Tetragonal Li2CaZrAs4 from first principles

The starting structure is that of YCuP2 (Cmme), with P replaced by As and Y replaced by equal parts of Ca and Zr and Cu replaced by Li in one ordered arrangement.

We optimised the atoms and lattice with plane-wave r2SCAN in VASP, keeping the symmetry. For comparison we relaxed it with PBEsol (GPAW) and the machine-learned potential PET-OMAD-S.

Computing times, on virtual CPUs of a shared Intel Xeon server
Method | k-points | One run
r2SCAN (VASP) | 11×11×4 | not given
PBEsol (GPAW) | 11×11×4 | 2.2 min on 4 CPUs
SCAN (VASP) | 11×11×4 | not given
PET-OMAD-S | n/a | under 1 s on 1 CPU
One run is the wall time to compute the 8-atom cell from scratch, at fixed geometry with those k-points, plus any analysis of its bands, orbitals and charges, which differs between methods.

The density of states is a broadened average over interpolated bands, and can be 20% or more from the value at the Fermi level itself.

Property | Method and value
Formation energy (eV/atom) | r2SCAN gives −0.942, PBEsol gives −0.831, PET-OMAD-S gives −0.840
Bulk modulus (GPa) | PET-OMAD-S gives 65
Density of states within 0.4 eV of E_F (states/eV per atom) | r2SCAN gives 0.25, PBEsol gives 0.27

At 0 K, PET-OMAD-S finds no imaginary vibration in a supercell of 32 atoms.

The crystal is tetragonal (P4mm). Its primitive cell in fractional coordinates:
a, b, c = 3.797, 3.797, 10.588 Å; α, β, γ = 90°, 90°, 90°
Li 0 0.5 0.4936
Li 0.5 0 0.4936
Ca 0.5 0.5 0.7785
As 0 0.5 0.02
As 0.5 0 0.02
As 0 0 0.6521
As 0.5 0.5 0.3216
Zr 0 0 0.2206